Relaxed structures: Ga3Al2SbN3As3

In Ga3Al2SbN3As3, every Al atom was replaced by B or In. Each began in the structure of Ga3Al2SbN3As3, and the atoms and the lattice relaxed within its symmetry.

Ga3Al2SbN3As3 (P31m), relaxed in r2SCAN (VASP):
{"group": "P31m", "cell": {"a": 6.115, "c": 6.453}, "sites": [["Al", "2b", "1/3", "2/3", 0.0674], ["As", "3c", 0, 0.3722, 0.8489], ["Ga", "3c", 0, 0.3268, 0.4607], ["N", "1a", 0, 0, 0.4511], ["N", "2b", "1/3", "2/3", 0.3594], ["Sb", "1a", 0, 0, 0.0162]]}

Ga3B2SbN3As3 (P31m), unstable to distortion according to a learned potential, relaxed in PBEsol (VASP):
{"group": "P31m", "cell": {"a": 6.034, "c": 5.594}, "sites": [["As", "3c", 0, 0.438, 0.1087], ["B", "2b", "1/3", "2/3", 0.926], ["Ga", "3c", 0, 0.3399, 0.5456], ["N", "1a", 0, 0, 0.604], ["N", "2b", "1/3", "2/3", 0.6553], ["Sb", "1a", 0, 0, 0.0206]]}

Ga3In2SbN3As3 (P31m), unstable to distortion according to a learned potential, relaxed in PBEsol (VASP):
{"group": "P31m", "cell": {"a": 5.443, "c": 8.66}, "sites": [["As", "3c", 0, 0.5872, 0.228], ["Ga", "3c", 0, 0.6691, 0.5231], ["In", "2b", "1/3", "2/3", 0.8503], ["N", "1a", 0, 0, 0.5738], ["N", "2b", "1/3", "2/3", 0.592], ["Sb", "1a", 0, 0, 0.0384]]}
